Relaxed structures: GaAlBAs3

In GaAlBAs3, one As atom in 18 (site 1 of 3) was replaced by Si or Sn. All runs used one cell of 36 atoms, in which the atoms and the lattice relaxed.

GaAlBAs3 (Cm), relaxed in HSE12s:
{"group": "Cm", "cell": {"a": 12.614, "b": 3.761, "c": 5.447, "beta": 115.49}, "sites": [["Al", "2a", 0.4963, 0.5, 0.9961], ["As", "2a", 0.1829, 0, 0.4061], ["As", "2a", 0.3335, 0.5, 0.1302], ["As", "2a", 0.4832, 0, 0.7061], ["B", "2a", 0.333, 0, 0.3392], ["Ga", "2a", 0.171, 0.5, 0.6723]]}

Si substituting for As (site 1 of 3) in GaAlBAs3 (Cm), 1 in 18, relaxed in r2SCAN:
36
Lattice="-3.9941 -5.6065 -4.9128 3.9941 -5.6065 4.9128 -4.6619 0 9.9057" pbc="T T T"
As -2.626 -5.611 -2.909
Ga -3.393 -7.484 -1.585
Ga -3.398 -3.738 -1.588
Al -0.036 -11.145 -0.004
Al -0.036 -7.543 -0.004
Al -0.042 -3.738 -0.01
As -2.405 -7.476 0.66
As -2.407 -3.738 0.653
B -2.902 -5.608 1.699
As 1.368 -7.471 2.004
As -4.952 -5.582 2.041
As 1.365 -3.738 1.984
Ga 0.601 -5.598 3.328
Ga -5.728 -7.456 3.352
As -1.851 -9.344 3.502
As -1.845 -5.608 3.501
As -1.845 -1.868 3.501
Al -2.365 -7.476 4.945
Al -2.372 -3.738 4.938
As -4.741 -7.471 5.59
As 1.589 -5.606 5.573
As -4.737 -3.738 5.596
B 1.092 -7.474 6.612
B -5.231 -5.606 6.647
B 1.085 -3.738 6.613
B -5.231 -1.869 6.647
As -0.958 -7.5 6.954
As -0.972 -3.738 6.954
Ga -1.82 -9.344 8.289
Ga -1.734 -5.626 8.265
Si -4.192 -9.344 8.366
As -4.177 -5.628 8.448
As -4.177 -1.848 8.448
Al 1.629 -5.606 9.858
As -0.747 -5.61 10.503
B -1.241 -3.738 11.554

Si substituting for As (site 1 of 3) in GaAlBAs3 (Cm), 1 in 18, relaxed in PBEsol:
36
Lattice="-3.9835 -5.5706 -4.9067 3.9835 -5.5706 4.9067 -4.659 0 9.9012" pbc="T T T"
As -2.61 -5.576 -2.908
Ga -3.384 -7.436 -1.574
Ga -3.39 -3.714 -1.579
Al -0.037 -11.064 -0.005
Al -0.037 -7.505 -0.005
Al -0.046 -3.714 -0.01
As -2.405 -7.427 0.671
As -2.41 -3.714 0.663
B -2.894 -5.572 1.694
As 1.373 -7.422 1.999
As -4.933 -5.542 2.044
As 1.369 -3.714 1.979
Ga 0.6 -5.562 3.332
Ga -5.721 -7.406 3.357
As -1.85 -9.284 3.487
As -1.843 -5.572 3.488
As -1.843 -1.855 3.488
Al -2.375 -3.714 4.942
Al -2.367 -7.429 4.95
As -4.744 -7.424 5.598
As 1.579 -5.571 5.578
As -4.738 -3.714 5.607
B 1.089 -7.426 6.601
B -5.223 -5.571 6.642
B 1.081 -3.714 6.602
B -5.223 -1.856 6.642
As -0.965 -3.714 6.949
As -0.949 -7.456 6.95
Si -4.192 -9.284 8.344
Ga -1.824 -9.284 8.295
Ga -1.737 -5.592 8.264
As -4.176 -5.595 8.436
As -4.176 -1.832 8.436
Al 1.616 -5.569 9.857
As -0.76 -5.574 10.505
B -1.248 -3.714 11.531

Si substituting for As (site 1 of 3) in GaAlBAs3 (Cm), 1 in 18, relaxed in HSE06:
36
Lattice="-3.9954 -5.5802 -4.9187 3.9954 -5.5802 4.9187 -4.6748 0 9.9269" pbc="T T T"
As -2.618 -5.585 -2.918
Ga -3.4 -7.45 -1.582
Ga -3.403 -3.72 -1.582
Al -0.045 -11.082 0.01
Al -0.045 -7.518 0.01
Al -0.045 -3.72 -0.005
As -2.413 -7.442 0.67
As -2.41 -3.72 0.662
B -2.903 -5.581 1.703
B -2.903 -1.859 1.703
As 1.377 -7.436 2.001
As -4.947 -5.555 2.04
As 1.374 -3.72 1.98
Ga 0.596 -5.571 3.337
Ga -5.738 -7.418 3.365
As -1.86 -9.3 3.502
As -1.854 -5.581 3.502
As -1.854 -1.859 3.502
Al -2.374 -7.441 4.96
Al -2.383 -3.72 4.954
As -4.752 -7.436 5.609
As 1.583 -5.579 5.589
As -4.747 -3.72 5.62
B 1.079 -3.72 6.625
B -5.241 -5.582 6.662
As -0.952 -7.466 6.959
As -0.972 -3.72 6.961
Ga -1.822 -9.3 8.309
Ga -1.742 -5.602 8.283
Si -4.2 -9.3 8.365
As -4.191 -5.611 8.458
As -4.191 -1.829 8.458
Al 1.621 -5.579 9.879
As -0.757 -5.584 10.528
B -1.246 -7.438 11.581
B -1.252 -3.72 11.567

Sn substituting for As (site 1 of 3) in GaAlBAs3 (Cm), 1 in 18, spin-polarized, relaxed in r2SCAN:
36
Lattice="-4.0236 -5.6128 -4.9518 4.0236 -5.6128 4.9518 -4.6921 0 9.9811" pbc="T T T"
As -2.63 -5.628 -2.883
Ga -3.416 -7.511 -1.588
Ga -3.431 -3.742 -1.586
Al -0.074 -3.742 -0.047
Al -0.071 -7.444 0.127
Al -0.071 -0.04 0.127
As -2.442 -7.488 0.68
As -2.432 -3.742 0.653
B -2.923 -5.623 1.709
As -4.967 -5.587 2.028
As 1.325 -3.742 1.95
As 1.394 -7.469 2.069
Ga -5.765 -7.446 3.342
Ga 0.607 -5.585 3.364
Ga -5.676 -3.742 3.407
As -1.864 -9.355 3.529
As -1.859 -5.617 3.527
As -1.859 -1.867 3.527
Al -2.387 -7.491 4.976
Al -2.365 -3.742 4.981
As -4.794 -7.475 5.582
As 1.581 -5.609 5.632
As -4.724 -3.742 5.675
B 1.101 -7.473 6.661
B -5.268 -5.631 6.697
B 1.092 -3.742 6.687
As -0.944 -7.509 6.98
As -0.973 -3.742 7.007
Ga -1.741 -5.65 8.294
Sn -4.189 -9.355 8.437
As -4.198 -5.653 8.5
As -4.198 -1.831 8.5
Al 1.637 -5.605 9.928
As -0.771 -5.621 10.534
B -1.336 -3.742 11.498
B -1.245 -7.466 11.649

Sn substituting for As (site 1 of 3) in GaAlBAs3 (Cm), 1 in 18, spin-polarized, relaxed in PBEsol:
36
Lattice="-4.0134 -5.5779 -4.9452 4.0134 -5.5779 4.9452 -4.6875 0 9.9736" pbc="T T T"
As -2.612 -5.594 -2.877
Ga -3.41 -7.468 -1.58
Ga -3.424 -3.719 -1.576
Al -0.079 -3.719 -0.053
Al -0.072 -7.408 0.131
Al -0.072 -0.029 0.131
As -2.446 -7.443 0.689
As -2.434 -3.719 0.664
B -2.914 -5.587 1.704
As 1.327 -3.719 1.941
As -4.949 -5.547 2.028
As 1.401 -7.421 2.068
Ga -5.756 -7.396 3.342
Ga 0.604 -5.547 3.365
Ga -5.662 -3.719 3.424
As -1.863 -9.296 3.513
As -1.859 -5.584 3.512
As -1.859 -1.853 3.512
Al -2.389 -7.447 4.978
Al -2.364 -3.719 4.979
As -4.796 -7.428 5.585
As 1.568 -5.572 5.634
As -4.72 -3.719 5.691
B 1.099 -7.428 6.649
B -5.259 -5.598 6.691
B 1.087 -3.719 6.676
As -0.935 -7.468 6.973
As -0.966 -3.719 7
Ga -1.743 -5.619 8.287
Sn -4.183 -9.296 8.412
As -4.195 -5.627 8.483
As -4.195 -1.81 8.483
Al 1.625 -5.568 9.924
As -0.783 -5.587 10.531
B -1.342 -3.719 11.475
B -1.245 -7.417 11.636
